Relaxed structures: W3VS5Se3

One point defect at a time was put into W3VS5Se3: S vacancy (site 5 of 5); S-on-Se antisite (site 3 of 3); W vacancy (site 2 of 3). The perfect cell has 36 atoms. Its lattice was held, and the atoms relaxed.

A neutral S vacancy (site 5 of 5) in W3VS5Se3 (P3m1), 36-atom cell, spin-polarized, relaxed in r2SCAN+D3(BJ):
{"group": "P31m", "cell": {"a": 5.57, "c": 25.156}, "sites": [["S", "1a", 0, 0, 0.4352], ["S", "2b", "1/3", "2/3", 0.3138], ["S", "2b", "1/3", "2/3", 0.4361], ["S", "3c", 0, 0.6666, 0.0695], ["S", "3c", 0, 0.6667, 0.558], ["S", "3c", 0, 0.667, 0.1923], ["Se", "1a", 0, 0, 0.8094], ["Se", "1a", 0, 0, 0.9441], ["Se", "2b", "1/3", "2/3", 0.8094], ["Se", "2b", "1/3", "2/3", 0.9441], ["Se", "3c", 0, 0.6666, 0.6801], ["V", "1a", 0, 0, 0.6148], ["V", "2b", "1/3", "2/3", 0.6147], ["W", "1a", 0, 0, 0.1308], ["W", "2b", "1/3", "2/3", 0.1309], ["W", "3c", 0, 0.6667, 0.8767], ["W", "3c", 0, 0.6704, 0.3748]]}

A neutral S vacancy (site 5 of 5) in W3VS5Se3 (P3m1), 36-atom cell, spin-polarized, relaxed in rVV10:
{"group": "P31m", "cell": {"a": 5.653, "c": 25.316}, "sites": [["S", "1a", 0, 0, 0.4354], ["S", "2b", "1/3", "2/3", 0.313], ["S", "2b", "1/3", "2/3", 0.4366], ["S", "3c", 0, 0.6666, 0.0697], ["S", "3c", 0, 0.6668, 0.5569], ["S", "3c", 0, 0.667, 0.1936], ["Se", "1a", 0, 0, 0.8085], ["Se", "1a", 0, 0, 0.9453], ["Se", "2b", "1/3", "2/3", 0.8085], ["Se", "2b", "1/3", "2/3", 0.9453], ["Se", "3c", 0, 0.6666, 0.6798], ["V", "1a", 0, 0, 0.6135], ["V", "2b", "1/3", "2/3", 0.6134], ["W", "1a", 0, 0, 0.1316], ["W", "2b", "1/3", "2/3", 0.1317], ["W", "3c", 0, 0.6667, 0.8769], ["W", "3c", 0, 0.6699, 0.3747]]}

A neutral S-on-Se antisite (site 3 of 3) in W3VS5Se3 (P3m1), 36-atom cell, spin-polarized, relaxed in r2SCAN+D3(BJ):
{"group": "P31m", "cell": {"a": 5.57, "c": 25.156}, "sites": [["S", "1a", 0, 0, 0.3141], ["S", "1a", 0, 0, 0.4368], ["S", "1a", 0, 0, 0.8144], ["S", "2b", "1/3", "2/3", 0.314], ["S", "2b", "1/3", "2/3", 0.4368], ["S", "3c", 0, 0.6664, 0.559], ["S", "3c", 0, 0.6666, 0.0685], ["S", "3c", 0, 0.6667, 0.1913], ["Se", "1a", 0, 0, 0.9437], ["Se", "2b", "1/3", "2/3", 0.8079], ["Se", "2b", "1/3", "2/3", 0.9423], ["Se", "3c", 0, 0.6675, 0.6811], ["V", "1a", 0, 0, 0.6155], ["V", "2b", "1/3", "2/3", 0.6158], ["W", "1a", 0, 0, 0.1299], ["W", "2b", "1/3", "2/3", 0.1299], ["W", "3c", 0, 0.6667, 0.3754], ["W", "3c", 0, 0.6702, 0.8753]]}

A neutral S-on-Se antisite (site 3 of 3) in W3VS5Se3 (P3m1), 36-atom cell, spin-polarized, relaxed in rVV10:
{"group": "P31m", "cell": {"a": 5.653, "c": 25.316}, "sites": [["S", "1a", 0, 0, 0.3138], ["S", "1a", 0, 0, 0.4376], ["S", "1a", 0, 0, 0.8141], ["S", "2b", "1/3", "2/3", 0.3138], ["S", "2b", "1/3", "2/3", 0.4376], ["S", "3c", 0, 0.6664, 0.558], ["S", "3c", 0, 0.6666, 0.0683], ["S", "3c", 0, 0.6667, 0.1922], ["Se", "1a", 0, 0, 0.9448], ["Se", "2b", "1/3", "2/3", 0.8071], ["Se", "2b", "1/3", "2/3", 0.9434], ["Se", "3c", 0, 0.6675, 0.6809], ["V", "1a", 0, 0, 0.6143], ["V", "2b", "1/3", "2/3", 0.6147], ["W", "1a", 0, 0, 0.1302], ["W", "2b", "1/3", "2/3", 0.1303], ["W", "3c", 0, 0.6667, 0.3757], ["W", "3c", 0, 0.6702, 0.8754]]}

A neutral W vacancy (site 2 of 3) in W3VS5Se3 (P3m1), 36-atom cell, spin-polarized, relaxed in r2SCAN+D3(BJ):
35
Lattice="-4.8237 -2.785 0 0 5.5699 0 0 0 -25.1555" pbc="T T T"
Se -3.221 0 -23.745
Se -0.005 0 -23.745
Se -1.613 2.785 -23.745
W -3.221 -1.857 -22.051
W -1.613 0.928 -22.051
W -0.005 3.713 -22.051
Se -3.221 0 -20.356
Se -0.005 0 -20.356
Se -1.613 2.785 -20.356
Se -3.221 -1.857 -17.103
Se -1.613 0.928 -17.102
Se -0.005 3.713 -17.101
V -3.222 -0.001 -15.459
V -0.004 0 -15.459
V -1.614 2.786 -15.459
S -3.221 -1.857 -14.027
S -1.613 0.928 -14.036
S -0.005 3.713 -14.026
S -3.12 0.023 -10.945
S -0.076 0.076 -10.945
S -1.644 2.686 -10.945
W -3.221 -1.857 -9.756
W -1.613 0.928 -9.122
S -4.759 -2.715 -7.935
S -3.196 -0.095 -7.935
S -1.709 2.811 -7.935
S -3.221 -1.857 -4.839
S -1.613 0.928 -4.845
S -0.005 3.713 -4.845
W -3.221 0 -3.298
W -0.006 0 -3.298
W -1.613 2.785 -3.298
S -3.221 -1.857 -1.752
S -1.613 0.928 -1.753
S -0.005 3.713 -1.754

A neutral W vacancy (site 2 of 3) in W3VS5Se3 (P3m1), 36-atom cell, spin-polarized, relaxed in rVV10:
35
Lattice="-4.8959 -2.8266 0 0 5.6533 0 0 0 -25.3164" pbc="T T T"
Se -3.269 0 -23.93
Se -0.006 0 -23.93
Se -1.637 2.827 -23.93
W -3.269 -1.884 -22.2
W -1.637 0.942 -22.2
W -0.006 3.769 -22.2
Se -3.269 0 -20.469
Se -0.006 0 -20.469
Se -1.637 2.827 -20.469
Se -3.269 -1.884 -17.207
Se -1.637 0.942 -17.206
Se -0.006 3.769 -17.205
V -3.27 -0.001 -15.527
V -0.004 0 -15.527
V -1.638 2.828 -15.527
S -3.269 -1.884 -14.094
S -1.637 0.942 -14.098
S -0.006 3.769 -14.088
S -3.171 0.026 -11.028
S -0.077 0.072 -11.028
S -1.664 2.729 -11.028
W -3.269 -1.884 -9.834
W -1.637 0.942 -9.169
S -4.831 -2.761 -7.976
S -3.248 -0.094 -7.976
S -1.73 2.855 -7.976
S -3.269 -1.884 -4.894
S -1.637 0.942 -4.899
S -0.006 3.769 -4.9
W -3.269 0 -3.33
W -0.006 0 -3.33
W -1.638 2.827 -3.33
S -3.269 -1.884 -1.761
S -1.637 0.942 -1.761
S -0.006 3.769 -1.762
